Relaxed structures: TaVO5

Hydrostatic pressure was applied to TaVO5. The atoms and the lattice relaxed at each pressure.

TaVO5 (Pm), at 3 GPa, relaxed in LDA (VASP):
{"group": "Pm", "cell": {"a": 3.705, "b": 3.576, "c": 6.186, "beta": 98.71}, "sites": [["O", "1a", 0.2058, 0, 0.8603], ["O", "1a", 0.621, 0, 0.4946], ["O", "1a", 0.7622, 0, 0.1042], ["O", "1b", 0.2204, 0.5, 0.2809], ["O", "1b", 0.6828, 0.5, 0.7921], ["Ta", "1a", 0.2985, 0, 0.1988], ["V", "1a", 0.7092, 0, 0.7691]]}

TaVO5 (Pm), at 6 GPa, relaxed in LDA (VASP):
{"group": "Pm", "cell": {"a": 3.671, "b": 3.536, "c": 6.032, "beta": 93.35}, "sites": [["O", "1a", 0.237, 0, 0.8638], ["O", "1a", 0.5921, 0, 0.4906], ["O", "1a", 0.7507, 0, 0.0999], ["O", "1b", 0.177, 0.5, 0.296], ["O", "1b", 0.7637, 0.5, 0.7813], ["Ta", "1a", 0.2717, 0, 0.2042], ["V", "1a", 0.7077, 0, 0.7643]]}

TaVO5 (Pm), at 9 GPa, relaxed in LDA (VASP):
{"group": "Pm", "cell": {"a": 3.647, "b": 3.51, "c": 5.958, "beta": 91.63}, "sites": [["O", "1a", 0.2432, 0, 0.865], ["O", "1a", 0.5911, 0, 0.4878], ["O", "1a", 0.7451, 0, 0.0973], ["O", "1b", 0.1594, 0.5, 0.305], ["O", "1b", 0.7836, 0.5, 0.7746], ["Ta", "1a", 0.2612, 0, 0.2084], ["V", "1a", 0.7164, 0, 0.7619]]}
